SrZn2InGe (I4mm)

SrZn2InGe was derived from SrMg2InGe (I4mm) by replacing Mg by Zn.

How was it computed?
We optimised the atoms and lattice with plane-wave r2SCAN in VASP, keeping the symmetry. For comparison we relaxed it with PBEsol (GPAW), the machine-learned potential PET-OMAD-S and BEEF-vdW (VASP).

Computing times, on virtual CPUs of a shared Intel Xeon server
Method | k-points | One run
r2SCAN (VASP) | 8×8×8 | not given
PBEsol (GPAW) | 8×8×8 | 4.8 min on 2 CPUs
BEEF-vdW (VASP) | 8×8×8 | not given
r2SCAN+rVV10 (VASP) | 8×8×8 | not given
PET-OMAD-S | n/a | under 1 s on 1 CPU
One run is the wall time to compute the 5-atom cell from scratch, at fixed geometry with those k-points, plus any analysis of its bands, orbitals and charges, which differs between methods.

BEEF-vdW is a GGA with nonlocal correlation for dispersion forces, fitted with surface chemistry in mind. The density of states is a broadened average over interpolated bands, and can be 20% or more from the value at the Fermi level itself.

Where are the atoms?
The crystal is tetragonal (I4mm). Its primitive cell in extended XYZ format, in Å:
5
Lattice="-4.4012 0 0 0 4.4012 0 2.2006 -2.2006 -5.6969" pbc="T T T"
Zn -2.201 0 -2.987
Zn 0 2.201 -2.987
Ge 0 0 -4.398
Sr -2.201 2.201 -5.661
In -2.201 2.201 -1.416

What does the calculation predict?
Formation energy (eV/atom): r2SCAN gives −0.387, PBEsol gives −0.339, PET-OMAD-S gives −0.337, BEEF-vdW gives −0.297
Volume per atom (Å³): r2SCAN gives 22.07, PBEsol gives 21.43, PET-OMAD-S gives 21.46, BEEF-vdW gives 23.54
Bulk modulus (GPa): PET-OMAD-S gives 53
Density of states at E_F (states/eV per atom): r2SCAN gives 0.21, PBEsol gives 0.22, BEEF-vdW gives 0.23

It has no band gap in r2SCAN.

What is known of its stability?
At 0 K, PET-OMAD-S finds no imaginary vibration in a supercell of 40 atoms.